Relaxed structures: C5H7N11O6

Hydrostatic pressure was applied to C5H7N11O6. The atoms and the lattice relaxed at each pressure.

C5H7N11O6 (P-1), relaxed in rVV10 (our DFT code) (doubtful):
{"group": "P-1", "cell": {"a": 6.814, "b": 7.182, "c": 11.933, "alpha": 91.56, "beta": 102.85, "gamma": 92.92}, "sites": [["C", "2i", 0.1511, 0.6524, 0.6059], ["C", "2i", 0.2326, 0.4826, 0.9757], ["C", "2i", 0.2556, 0.4011, 0.8699], ["C", "2i", 0.2579, 0.4931, 0.7629], ["C", "2i", 0.2686, 0.2126, 0.8926], ["H", "2i", 0.1005, 0.8049, 0.4625], ["H", "2i", 0.1137, 0.2462, 0.4791], ["H", "2i", 0.1296, 0.3709, 0.2212], ["H", "2i", 0.1681, 0.5708, 0.2994], ["H", "2i", 0.2566, 0.077, 0.0496], ["H", "2i", 0.2865, 0.0946, 0.8381], ["H", "2i", 0.4458, 0.6664, 0.5715], ["N", "2i", 0.0351, 0.7369, 0.5201], ["N", "2i", 0.089, 0.572, 0.6957], ["N", "2i", 0.1144, 0.4342, 0.2969], ["N", "2i", 0.2257, 0.6778, 0.0041], ["N", "2i", 0.2288, 0.3576, 0.0564], ["N", "2i", 0.2513, 0.1956, 0.0034], ["N", "2i", 0.2532, 0.9785, 0.2898], ["N", "2i", 0.3388, 0.8574, 0.3765], ["N", "2i", 0.3478, 0.6202, 0.6213], ["N", "2i", 0.4159, 0.5209, 0.7185], ["N", "2i", 0.4547, 0.1454, 0.5981], ["O", "2i", 0.0667, 0.9794, 0.2796], ["O", "2i", 0.2038, 0.726, 0.1011], ["O", "2i", 0.2455, 0.7899, 0.9282], ["O", "2i", 0.3361, 0.0692, 0.6498], ["O", "2i", 0.3497, 0.0722, 0.2324], ["O", "2i", 0.3909, 0.2414, 0.5095]]}

C5H7N11O6 (P-1), relaxed in SCAN+rVV10 (VASP):
{"group": "P-1", "cell": {"a": 6.895, "b": 7.065, "c": 11.687, "alpha": 91.24, "beta": 105.55, "gamma": 95.48}, "sites": [["C", "2i", 0.1465, 0.6601, 0.5992], ["C", "2i", 0.2312, 0.4889, 0.9756], ["C", "2i", 0.26, 0.5043, 0.7608], ["C", "2i", 0.2604, 0.4112, 0.8698], ["C", "2i", 0.2777, 0.222, 0.8936], ["H", "2i", 0.0787, 0.8076, 0.4493], ["H", "2i", 0.1079, 0.332, 0.2254], ["H", "2i", 0.1192, 0.2427, 0.4833], ["H", "2i", 0.1566, 0.5534, 0.2845], ["H", "2i", 0.2611, 0.0808, 0.0506], ["H", "2i", 0.2992, 0.1048, 0.8397], ["H", "2i", 0.4321, 0.6677, 0.5614], ["N", "2i", 0.0252, 0.7436, 0.513], ["N", "2i", 0.0935, 0.5861, 0.6939], ["N", "2i", 0.1029, 0.4177, 0.2955], ["N", "2i", 0.2209, 0.6828, 0.0051], ["N", "2i", 0.2286, 0.3613, 0.057], ["N", "2i", 0.2469, 0.9776, 0.2948], ["N", "2i", 0.2572, 0.2016, 0.0047], ["N", "2i", 0.3366, 0.6224, 0.6118], ["N", "2i", 0.3369, 0.8541, 0.3778], ["N", "2i", 0.4088, 0.5245, 0.7121], ["N", "2i", 0.46, 0.1456, 0.6], ["O", "2i", 0.0621, 0.9704, 0.2853], ["O", "2i", 0.2016, 0.7284, 0.1037], ["O", "2i", 0.2359, 0.7992, 0.9287], ["O", "2i", 0.3356, 0.0849, 0.2394], ["O", "2i", 0.3498, 0.0706, 0.6567], ["O", "2i", 0.3898, 0.2391, 0.5093]]}

C5H7N11O6 (P-1), relaxed in HSE06+D3(BJ) (our DFT code):
{"group": "P-1", "cell": {"a": 7.004, "b": 7.248, "c": 11.976, "alpha": 87.87, "beta": 77.53, "gamma": 83.97}, "sites": [["C", "2i", 0.1429, 0.3399, 0.4008], ["C", "2i", 0.2299, 0.5052, 0.0272], ["C", "2i", 0.2473, 0.582, 0.1305], ["C", "2i", 0.2479, 0.4909, 0.2403], ["C", "2i", 0.2604, 0.7672, 0.1024], ["H", "2i", 0.0836, 0.1974, 0.5507], ["H", "2i", 0.1135, 0.6448, 0.7773], ["H", "2i", 0.1139, 0.7521, 0.5178], ["H", "2i", 0.1649, 0.4454, 0.7092], ["H", "2i", 0.2576, 0.9021, 0.9415], ["H", "2i", 0.2739, 0.8823, 0.1534], ["H", "2i", 0.4256, 0.3255, 0.4395], ["N", "2i", 0.0284, 0.2586, 0.4857], ["N", "2i", 0.0859, 0.4169, 0.3072], ["N", "2i", 0.1052, 0.5785, 0.7056], ["N", "2i", 0.222, 0.314, 0.0046], ["N", "2i", 0.2309, 0.6296, 0.944], ["N", "2i", 0.2497, 0.786, 0.9917], ["N", "2i", 0.264, 0.0405, 0.7085], ["N", "2i", 0.3303, 0.3702, 0.3878], ["N", "2i", 0.3512, 0.1521, 0.6221], ["N", "2i", 0.3963, 0.4636, 0.2888], ["N", "2i", 0.4522, 0.8487, 0.3972], ["O", "2i", 0.0855, 0.0549, 0.7181], ["O", "2i", 0.2124, 0.2705, 0.9095], ["O", "2i", 0.2277, 0.205, 0.084], ["O", "2i", 0.3453, 0.9195, 0.3378], ["O", "2i", 0.351, 0.9372, 0.7667], ["O", "2i", 0.3883, 0.7614, 0.4869]]}

C5H7N11O6 (P-1), at 1 GPa, relaxed in rVV10 (our DFT code):
{"group": "P-1", "cell": {"a": 6.536, "b": 7.129, "c": 11.864, "alpha": 86.03, "beta": 78.47, "gamma": 87.93}, "sites": [["C", "2i", 0.1653, 0.6446, 0.3871], ["C", "2i", 0.2382, 0.4662, 0.0225], ["C", "2i", 0.2639, 0.3814, 0.1306], ["C", "2i", 0.2713, 0.4769, 0.2343], ["C", "2i", 0.2734, 0.1903, 0.113], ["H", "2i", 0.1087, 0.2501, 0.5231], ["H", "2i", 0.1214, 0.8054, 0.5249], ["H", "2i", 0.143, 0.3882, 0.7791], ["H", "2i", 0.1642, 0.5841, 0.693], ["H", "2i", 0.2547, 0.0549, 0.9598], ["H", "2i", 0.2937, 0.0695, 0.1704], ["H", "2i", 0.4748, 0.6608, 0.4139], ["N", "2i", 0.0491, 0.731, 0.474], ["N", "2i", 0.0951, 0.5574, 0.3033], ["N", "2i", 0.1181, 0.4469, 0.7009], ["N", "2i", 0.2292, 0.3411, 0.9448], ["N", "2i", 0.2299, 0.6636, 0.9898], ["N", "2i", 0.2515, 0.1756, 0.0023], ["N", "2i", 0.2552, 0.9884, 0.7161], ["N", "2i", 0.335, 0.8686, 0.6263], ["N", "2i", 0.3733, 0.6164, 0.3654], ["N", "2i", 0.441, 0.5108, 0.2715], ["N", "2i", 0.4521, 0.1421, 0.4055], ["O", "2i", 0.0625, 0.0106, 0.7281], ["O", "2i", 0.1982, 0.7145, 0.8926], ["O", "2i", 0.2581, 0.7747, 0.0625], ["O", "2i", 0.322, 0.0606, 0.3645], ["O", "2i", 0.3631, 0.0579, 0.7766], ["O", "2i", 0.3926, 0.2485, 0.4894]]}

C5H7N11O6 (P-1), at 1 GPa, relaxed in r2SCAN+D3(BJ) (our DFT code):
{"group": "P-1", "cell": {"a": 6.549, "b": 7.081, "c": 11.788, "alpha": 86.34, "beta": 78.33, "gamma": 87.39}, "sites": [["C", "2i", 0.1642, 0.6457, 0.3888], ["C", "2i", 0.2379, 0.4668, 0.0233], ["C", "2i", 0.266, 0.3829, 0.131], ["C", "2i", 0.2728, 0.4788, 0.2352], ["C", "2i", 0.2757, 0.1914, 0.1129], ["H", "2i", 0.1093, 0.2491, 0.5227], ["H", "2i", 0.1161, 0.8065, 0.5268], ["H", "2i", 0.138, 0.3831, 0.7776], ["H", "2i", 0.157, 0.5814, 0.6951], ["H", "2i", 0.2539, 0.0562, 0.9603], ["H", "2i", 0.2964, 0.0704, 0.1698], ["H", "2i", 0.4702, 0.6624, 0.4156], ["N", "2i", 0.0464, 0.7317, 0.4756], ["N", "2i", 0.097, 0.5592, 0.3042], ["N", "2i", 0.1129, 0.4447, 0.7007], ["N", "2i", 0.2276, 0.664, 0.9909], ["N", "2i", 0.2286, 0.3413, 0.946], ["N", "2i", 0.2523, 0.1767, 0.0027], ["N", "2i", 0.2538, 0.9863, 0.7142], ["N", "2i", 0.3363, 0.8682, 0.6252], ["N", "2i", 0.3703, 0.617, 0.3675], ["N", "2i", 0.4395, 0.5123, 0.2731], ["N", "2i", 0.4539, 0.1409, 0.4063], ["O", "2i", 0.0635, 0.0051, 0.7263], ["O", "2i", 0.1972, 0.7134, 0.8944], ["O", "2i", 0.2527, 0.7742, 0.0634], ["O", "2i", 0.3285, 0.0591, 0.365], ["O", "2i", 0.3568, 0.0586, 0.7744], ["O", "2i", 0.3928, 0.2457, 0.49]]}

C5H7N11O6 (P-1), at 1 GPa, relaxed in SCAN+rVV10 (VASP):
{"group": "P-1", "cell": {"a": 6.461, "b": 7.044, "c": 11.707, "alpha": 85.44, "beta": 77.91, "gamma": 87.28}, "sites": [["C", "2i", 0.1681, 0.6444, 0.3879], ["C", "2i", 0.2383, 0.4667, 0.0218], ["C", "2i", 0.2687, 0.3821, 0.1304], ["C", "2i", 0.2764, 0.4777, 0.2341], ["C", "2i", 0.2778, 0.1897, 0.1138], ["H", "2i", 0.1097, 0.2509, 0.5226], ["H", "2i", 0.1191, 0.8058, 0.5259], ["H", "2i", 0.1408, 0.3827, 0.7778], ["H", "2i", 0.1591, 0.5837, 0.6934], ["H", "2i", 0.2531, 0.0531, 0.9622], ["H", "2i", 0.3001, 0.0676, 0.1718], ["H", "2i", 0.4787, 0.66, 0.4136], ["N", "2i", 0.0487, 0.7298, 0.4753], ["N", "2i", 0.0989, 0.5589, 0.3038], ["N", "2i", 0.115, 0.4457, 0.7], ["N", "2i", 0.227, 0.3409, 0.945], ["N", "2i", 0.2278, 0.664, 0.9881], ["N", "2i", 0.2519, 0.1748, 0.0035], ["N", "2i", 0.2535, 0.9912, 0.7156], ["N", "2i", 0.3339, 0.8711, 0.6271], ["N", "2i", 0.377, 0.6149, 0.3659], ["N", "2i", 0.4464, 0.5096, 0.2711], ["N", "2i", 0.4536, 0.1395, 0.406], ["O", "2i", 0.0594, 0.0141, 0.7287], ["O", "2i", 0.1935, 0.7158, 0.8905], ["O", "2i", 0.2566, 0.7754, 0.0603], ["O", "2i", 0.3224, 0.0576, 0.3665], ["O", "2i", 0.3607, 0.0619, 0.7757], ["O", "2i", 0.393, 0.2458, 0.4901]]}

C5H7N11O6 (P-1), at 2 GPa, relaxed in rVV10 (our DFT code):
{"group": "P-1", "cell": {"a": 6.426, "b": 7.064, "c": 11.796, "alpha": 85.21, "beta": 78.46, "gamma": 86.82}, "sites": [["C", "2i", 0.1706, 0.6421, 0.3858], ["C", "2i", 0.2394, 0.4634, 0.0218], ["C", "2i", 0.2673, 0.3754, 0.1303], ["C", "2i", 0.2765, 0.4712, 0.2336], ["C", "2i", 0.2765, 0.1827, 0.113], ["H", "2i", 0.1077, 0.252, 0.5224], ["H", "2i", 0.1274, 0.8059, 0.5226], ["H", "2i", 0.1462, 0.3926, 0.7786], ["H", "2i", 0.1638, 0.5901, 0.6905], ["H", "2i", 0.2537, 0.0492, 0.9599], ["H", "2i", 0.2987, 0.0594, 0.1707], ["H", "2i", 0.4865, 0.659, 0.4089], ["N", "2i", 0.0534, 0.729, 0.4734], ["N", "2i", 0.0978, 0.5526, 0.3037], ["N", "2i", 0.1194, 0.4514, 0.6995], ["N", "2i", 0.2286, 0.339, 0.944], ["N", "2i", 0.2301, 0.6631, 0.9893], ["N", "2i", 0.2512, 0.9939, 0.7167], ["N", "2i", 0.2522, 0.1705, 0.002], ["N", "2i", 0.3307, 0.8721, 0.6274], ["N", "2i", 0.3826, 0.6148, 0.3615], ["N", "2i", 0.4504, 0.5069, 0.2682], ["N", "2i", 0.4529, 0.1409, 0.4055], ["O", "2i", 0.0549, 0.0188, 0.7301], ["O", "2i", 0.1971, 0.7177, 0.8916], ["O", "2i", 0.259, 0.7727, 0.0626], ["O", "2i", 0.3199, 0.0588, 0.3665], ["O", "2i", 0.3626, 0.0626, 0.7759], ["O", "2i", 0.3932, 0.2503, 0.4882]]}

C5H7N11O6 (P-1), at 2 GPa, relaxed in SCAN+rVV10 (VASP):
{"group": "P-1", "cell": {"a": 6.346, "b": 6.983, "c": 11.657, "alpha": 84.61, "beta": 78.13, "gamma": 85.59}, "sites": [["C", "2i", 0.17, 0.6408, 0.3854], ["C", "2i", 0.24, 0.4607, 0.0213], ["C", "2i", 0.2712, 0.3717, 0.1304], ["C", "2i", 0.28, 0.178, 0.1137], ["C", "2i", 0.2802, 0.4684, 0.2335], ["H", "2i", 0.1129, 0.2547, 0.5221], ["H", "2i", 0.1217, 0.8071, 0.5214], ["H", "2i", 0.1472, 0.392, 0.7779], ["H", "2i", 0.1614, 0.5927, 0.6897], ["H", "2i", 0.2527, 0.0453, 0.9615], ["H", "2i", 0.3037, 0.0527, 0.1716], ["H", "2i", 0.4873, 0.6598, 0.4068], ["N", "2i", 0.0499, 0.728, 0.4732], ["N", "2i", 0.0988, 0.5499, 0.3042], ["N", "2i", 0.1191, 0.4534, 0.6988], ["N", "2i", 0.2269, 0.3367, 0.9442], ["N", "2i", 0.2297, 0.6607, 0.9882], ["N", "2i", 0.2481, 0.9977, 0.7172], ["N", "2i", 0.2526, 0.167, 0.0028], ["N", "2i", 0.3265, 0.8764, 0.6284], ["N", "2i", 0.3837, 0.615, 0.3601], ["N", "2i", 0.4545, 0.5055, 0.2668], ["N", "2i", 0.4574, 0.1389, 0.4059], ["O", "2i", 0.05, 0.0252, 0.7326], ["O", "2i", 0.1936, 0.7178, 0.8904], ["O", "2i", 0.261, 0.7694, 0.061], ["O", "2i", 0.3222, 0.0568, 0.3693], ["O", "2i", 0.3608, 0.065, 0.7759], ["O", "2i", 0.398, 0.25, 0.4882]]}

C5H7N11O6 (P-1), at 2 GPa, relaxed in HSE06+D3(BJ) (our DFT code):
{"group": "P-1", "cell": {"a": 6.495, "b": 7.044, "c": 11.779, "alpha": 86.99, "beta": 78.72, "gamma": 87.76}, "sites": [["C", "2i", 0.164, 0.646, 0.3891], ["C", "2i", 0.2389, 0.4687, 0.0227], ["C", "2i", 0.265, 0.3844, 0.1299], ["C", "2i", 0.2717, 0.4805, 0.2348], ["C", "2i", 0.2747, 0.1928, 0.1102], ["H", "2i", 0.11, 0.2503, 0.5211], ["H", "2i", 0.1183, 0.8044, 0.529], ["H", "2i", 0.1406, 0.3846, 0.778], ["H", "2i", 0.1609, 0.5813, 0.6946], ["H", "2i", 0.2554, 0.0585, 0.9561], ["H", "2i", 0.2945, 0.0712, 0.1664], ["H", "2i", 0.4716, 0.6636, 0.4162], ["N", "2i", 0.0472, 0.7327, 0.4758], ["N", "2i", 0.0958, 0.5596, 0.3042], ["N", "2i", 0.1138, 0.4449, 0.7016], ["N", "2i", 0.2282, 0.6667, 0.9922], ["N", "2i", 0.2308, 0.3434, 0.9448], ["N", "2i", 0.2525, 0.983, 0.7141], ["N", "2i", 0.2533, 0.1787, 0.9999], ["N", "2i", 0.3364, 0.8667, 0.6257], ["N", "2i", 0.3706, 0.6177, 0.3678], ["N", "2i", 0.4387, 0.5145, 0.2732], ["N", "2i", 0.4544, 0.1429, 0.4043], ["O", "2i", 0.0624, 0.998, 0.7265], ["O", "2i", 0.2008, 0.7161, 0.8964], ["O", "2i", 0.2496, 0.7756, 0.0659], ["O", "2i", 0.3296, 0.0649, 0.36], ["O", "2i", 0.3549, 0.059, 0.7733], ["O", "2i", 0.3929, 0.2441, 0.4889]]}

C5H7N11O6 (P-1), at 3 GPa, relaxed in rVV10 (our DFT code):
{"group": "P-1", "cell": {"a": 6.34, "b": 7.007, "c": 11.739, "alpha": 84.66, "beta": 78.55, "gamma": 86.14}, "sites": [["C", "2i", 0.1743, 0.6402, 0.3846], ["C", "2i", 0.24, 0.4613, 0.0215], ["C", "2i", 0.2684, 0.3696, 0.1303], ["C", "2i", 0.2774, 0.1761, 0.1124], ["C", "2i", 0.2793, 0.4655, 0.2334], ["H", "2i", 0.1069, 0.2539, 0.5219], ["H", "2i", 0.1317, 0.807, 0.5206], ["H", "2i", 0.149, 0.3978, 0.7782], ["H", "2i", 0.1646, 0.5962, 0.688], ["H", "2i", 0.2537, 0.0462, 0.958], ["H", "2i", 0.3004, 0.0504, 0.17], ["H", "2i", 0.4956, 0.6579, 0.4049], ["N", "2i", 0.057, 0.7282, 0.4727], ["N", "2i", 0.0991, 0.5476, 0.3043], ["N", "2i", 0.1211, 0.4562, 0.6983], ["N", "2i", 0.2282, 0.3384, 0.943], ["N", "2i", 0.2307, 0.6633, 0.99], ["N", "2i", 0.2497, 0.9987, 0.7169], ["N", "2i", 0.2521, 0.1671, 0.0008], ["N", "2i", 0.3281, 0.8756, 0.6278], ["N", "2i", 0.3894, 0.6143, 0.3582], ["N", "2i", 0.4529, 0.1406, 0.4054], ["N", "2i", 0.4566, 0.5037, 0.2658], ["O", "2i", 0.0508, 0.026, 0.7315], ["O", "2i", 0.1968, 0.7224, 0.892], ["O", "2i", 0.2606, 0.7706, 0.0643], ["O", "2i", 0.317, 0.0583, 0.3678], ["O", "2i", 0.3649, 0.0663, 0.7753], ["O", "2i", 0.394, 0.2532, 0.4869]]}

C5H7N11O6 (P-1), at 3 GPa, relaxed in r2SCAN+D3(BJ) (our DFT code):
{"group": "P-1", "cell": {"a": 6.32, "b": 6.953, "c": 11.69, "alpha": 84.84, "beta": 78.52, "gamma": 85.21}, "sites": [["C", "2i", 0.1744, 0.6401, 0.3853], ["C", "2i", 0.2407, 0.4614, 0.0219], ["C", "2i", 0.2724, 0.3701, 0.1302], ["C", "2i", 0.2821, 0.1759, 0.1121], ["C", "2i", 0.2828, 0.4663, 0.2334], ["H", "2i", 0.1077, 0.2538, 0.5218], ["H", "2i", 0.1284, 0.8065, 0.5214], ["H", "2i", 0.1449, 0.3942, 0.7774], ["H", "2i", 0.158, 0.594, 0.6897], ["H", "2i", 0.2539, 0.046, 0.9589], ["H", "2i", 0.3059, 0.0496, 0.1691], ["H", "2i", 0.494, 0.6588, 0.4048], ["N", "2i", 0.0554, 0.7281, 0.4732], ["N", "2i", 0.1017, 0.548, 0.3047], ["N", "2i", 0.1163, 0.4546, 0.6986], ["N", "2i", 0.2284, 0.6635, 0.9907], ["N", "2i", 0.2286, 0.3379, 0.9442], ["N", "2i", 0.246, 0.9973, 0.7163], ["N", "2i", 0.2548, 0.167, 0.0012], ["N", "2i", 0.3272, 0.8763, 0.6276], ["N", "2i", 0.3888, 0.6138, 0.3589], ["N", "2i", 0.4558, 0.1393, 0.4057], ["N", "2i", 0.458, 0.5042, 0.2662], ["O", "2i", 0.0486, 0.0216, 0.7317], ["O", "2i", 0.1948, 0.7214, 0.8938], ["O", "2i", 0.2553, 0.7698, 0.0647], ["O", "2i", 0.3233, 0.0581, 0.3676], ["O", "2i", 0.3575, 0.0671, 0.7739], ["O", "2i", 0.3957, 0.2498, 0.4872]]}

C5H7N11O6 (P-1), at 3 GPa, relaxed in SCAN+rVV10 (VASP):
{"group": "P-1", "cell": {"a": 6.277, "b": 6.933, "c": 11.609, "alpha": 84.24, "beta": 78.01, "gamma": 85.65}, "sites": [["C", "2i", 0.1698, 0.6401, 0.3859], ["C", "2i", 0.2397, 0.4612, 0.0215], ["C", "2i", 0.2708, 0.3699, 0.1309], ["C", "2i", 0.2798, 0.4661, 0.2342], ["C", "2i", 0.2814, 0.1754, 0.1135], ["H", "2i", 0.1148, 0.2536, 0.5212], ["H", "2i", 0.123, 0.8078, 0.5217], ["H", "2i", 0.1509, 0.3935, 0.7777], ["H", "2i", 0.1653, 0.5958, 0.6884], ["H", "2i", 0.2545, 0.0444, 0.9602], ["H", "2i", 0.3065, 0.0485, 0.1713], ["H", "2i", 0.4909, 0.6581, 0.4067], ["N", "2i", 0.0497, 0.7285, 0.4738], ["N", "2i", 0.0973, 0.5487, 0.3049], ["N", "2i", 0.1228, 0.4552, 0.6979], ["N", "2i", 0.2275, 0.3377, 0.9436], ["N", "2i", 0.2295, 0.6628, 0.989], ["N", "2i", 0.2463, 0.002, 0.7182], ["N", "2i", 0.2541, 0.1661, 0.0021], ["N", "2i", 0.3232, 0.8793, 0.6298], ["N", "2i", 0.3856, 0.6132, 0.3603], ["N", "2i", 0.4562, 0.5028, 0.2673], ["N", "2i", 0.4585, 0.1376, 0.405], ["O", "2i", 0.0462, 0.0301, 0.7351], ["O", "2i", 0.1947, 0.7225, 0.8907], ["O", "2i", 0.2598, 0.7703, 0.063], ["O", "2i", 0.3203, 0.0569, 0.3687], ["O", "2i", 0.3624, 0.0704, 0.7754], ["O", "2i", 0.4004, 0.2491, 0.4875]]}

C5H7N11O6 (P-1), at 4 GPa, relaxed in rVV10 (our DFT code):
{"group": "P-1", "cell": {"a": 6.281, "b": 6.957, "c": 11.685, "alpha": 84.21, "beta": 78.47, "gamma": 85.34}, "sites": [["C", "2i", 0.1777, 0.6389, 0.3838], ["C", "2i", 0.2406, 0.4597, 0.0211], ["C", "2i", 0.2721, 0.3655, 0.1299], ["C", "2i", 0.2818, 0.1708, 0.1118], ["C", "2i", 0.2837, 0.4617, 0.2329], ["H", "2i", 0.1068, 0.2556, 0.5213], ["H", "2i", 0.1338, 0.8081, 0.5194], ["H", "2i", 0.1485, 0.4009, 0.7787], ["H", "2i", 0.163, 0.5998, 0.6864], ["H", "2i", 0.2533, 0.0423, 0.9573], ["H", "2i", 0.3071, 0.0432, 0.1692], ["H", "2i", 0.4972, 0.3421, 0.5985], ["N", "2i", 0.0591, 0.7276, 0.4723], ["N", "2i", 0.1017, 0.544, 0.3047], ["N", "2i", 0.1203, 0.4588, 0.6978], ["N", "2i", 0.2274, 0.3372, 0.9423], ["N", "2i", 0.2297, 0.6633, 0.9902], ["N", "2i", 0.245, 0.0009, 0.7168], ["N", "2i", 0.2538, 0.1636, 0], ["N", "2i", 0.3249, 0.877, 0.6277], ["N", "2i", 0.395, 0.614, 0.3557], ["N", "2i", 0.454, 0.1405, 0.4057], ["N", "2i", 0.463, 0.5016, 0.2636], ["O", "2i", 0.0438, 0.0278, 0.7327], ["O", "2i", 0.1945, 0.7254, 0.8921], ["O", "2i", 0.2597, 0.7694, 0.0654], ["O", "2i", 0.317, 0.0584, 0.3685], ["O", "2i", 0.3614, 0.0697, 0.7743], ["O", "2i", 0.3942, 0.2547, 0.4869]]}

C5H7N11O6 (P-1), at 4 GPa, relaxed in r2SCAN+D3(BJ) (our DFT code):
{"group": "P-1", "cell": {"a": 6.249, "b": 6.902, "c": 11.644, "alpha": 84.36, "beta": 78.57, "gamma": 84.39}, "sites": [["C", "2i", 0.1779, 0.6384, 0.3842], ["C", "2i", 0.2415, 0.4595, 0.0216], ["C", "2i", 0.2752, 0.3653, 0.1299], ["C", "2i", 0.2854, 0.17, 0.1114], ["C", "2i", 0.2867, 0.4616, 0.2329], ["H", "2i", 0.1075, 0.256, 0.5213], ["H", "2i", 0.1313, 0.8073, 0.5197], ["H", "2i", 0.146, 0.3988, 0.7776], ["H", "2i", 0.1575, 0.5988, 0.6876], ["H", "2i", 0.2542, 0.0426, 0.9576], ["H", "2i", 0.3107, 0.0416, 0.1683], ["H", "2i", 0.498, 0.3412, 0.5993], ["N", "2i", 0.058, 0.7271, 0.4725], ["N", "2i", 0.1039, 0.5435, 0.3051], ["N", "2i", 0.1165, 0.4584, 0.6978], ["N", "2i", 0.2281, 0.6636, 0.9911], ["N", "2i", 0.2284, 0.337, 0.9433], ["N", "2i", 0.242, 0.0004, 0.7165], ["N", "2i", 0.2563, 0.1635, 0.0001], ["N", "2i", 0.3236, 0.8786, 0.6277], ["N", "2i", 0.3949, 0.6136, 0.3558], ["N", "2i", 0.457, 0.1392, 0.4057], ["N", "2i", 0.4644, 0.5019, 0.2637], ["O", "2i", 0.0421, 0.0255, 0.7331], ["O", "2i", 0.1936, 0.7252, 0.894], ["O", "2i", 0.2553, 0.7683, 0.0661], ["O", "2i", 0.3227, 0.058, 0.3686], ["O", "2i", 0.3558, 0.0701, 0.7732], ["O", "2i", 0.3968, 0.2521, 0.4865]]}

C5H7N11O6 (P-1), at 4 GPa, relaxed in SCAN+rVV10 (VASP):
{"group": "P-1", "cell": {"a": 6.204, "b": 6.873, "c": 11.571, "alpha": 83.86, "beta": 78.4, "gamma": 84.27}, "sites": [["C", "2i", 0.1806, 0.6369, 0.3839], ["C", "2i", 0.242, 0.4576, 0.0215], ["C", "2i", 0.2768, 0.3615, 0.1304], ["C", "2i", 0.2856, 0.1659, 0.1122], ["C", "2i", 0.2894, 0.458, 0.2333], ["H", "2i", 0.1077, 0.2572, 0.5213], ["H", "2i", 0.1327, 0.8076, 0.5193], ["H", "2i", 0.146, 0.399, 0.7785], ["H", "2i", 0.1589, 0.6013, 0.6868], ["H", "2i", 0.2523, 0.0397, 0.9578], ["H", "2i", 0.3118, 0.036, 0.1693], ["H", "2i", 0.4925, 0.343, 0.6], ["N", "2i", 0.0596, 0.7264, 0.4722], ["N", "2i", 0.1056, 0.5411, 0.3054], ["N", "2i", 0.117, 0.4599, 0.6978], ["N", "2i", 0.2265, 0.336, 0.943], ["N", "2i", 0.2298, 0.6619, 0.991], ["N", "2i", 0.2432, 0.0034, 0.7175], ["N", "2i", 0.2546, 0.1607, 0.0005], ["N", "2i", 0.3226, 0.8806, 0.6289], ["N", "2i", 0.3992, 0.612, 0.3553], ["N", "2i", 0.4565, 0.138, 0.4055], ["N", "2i", 0.4692, 0.4982, 0.2632], ["O", "2i", 0.0402, 0.0313, 0.7352], ["O", "2i", 0.1925, 0.7272, 0.893], ["O", "2i", 0.2606, 0.7665, 0.0665], ["O", "2i", 0.318, 0.0563, 0.3695], ["O", "2i", 0.3602, 0.0726, 0.7743], ["O", "2i", 0.3965, 0.2523, 0.487]]}

C5H7N11O6 (P-1), at 4 GPa, relaxed in HSE06+D3(BJ) (our DFT code):
{"group": "P-1", "cell": {"a": 6.304, "b": 6.925, "c": 11.657, "alpha": 85.46, "beta": 78.8, "gamma": 85.52}, "sites": [["C", "2i", 0.1726, 0.6419, 0.3863], ["C", "2i", 0.2411, 0.4629, 0.0215], ["C", "2i", 0.2714, 0.3725, 0.1295], ["C", "2i", 0.2809, 0.4696, 0.2334], ["C", "2i", 0.2817, 0.1782, 0.1103], ["H", "2i", 0.109, 0.2527, 0.5202], ["H", "2i", 0.1281, 0.8054, 0.5247], ["H", "2i", 0.1468, 0.3951, 0.7777], ["H", "2i", 0.1598, 0.5929, 0.6887], ["H", "2i", 0.2561, 0.048, 0.9559], ["H", "2i", 0.305, 0.052, 0.167], ["H", "2i", 0.4911, 0.661, 0.4075], ["N", "2i", 0.0542, 0.7306, 0.474], ["N", "2i", 0.1002, 0.5504, 0.3047], ["N", "2i", 0.1161, 0.4538, 0.6991], ["N", "2i", 0.2283, 0.6654, 0.9912], ["N", "2i", 0.2304, 0.339, 0.9433], ["N", "2i", 0.2449, 0.9925, 0.7157], ["N", "2i", 0.256, 0.1689, 0.9993], ["N", "2i", 0.3286, 0.8737, 0.6271], ["N", "2i", 0.3864, 0.6154, 0.3607], ["N", "2i", 0.455, 0.5074, 0.2675], ["N", "2i", 0.4563, 0.141, 0.4046], ["O", "2i", 0.049, 0.0137, 0.7301], ["O", "2i", 0.1961, 0.7218, 0.8951], ["O", "2i", 0.2532, 0.7713, 0.0655], ["O", "2i", 0.3262, 0.0623, 0.3636], ["O", "2i", 0.3537, 0.0646, 0.7737], ["O", "2i", 0.3945, 0.2479, 0.4874]]}
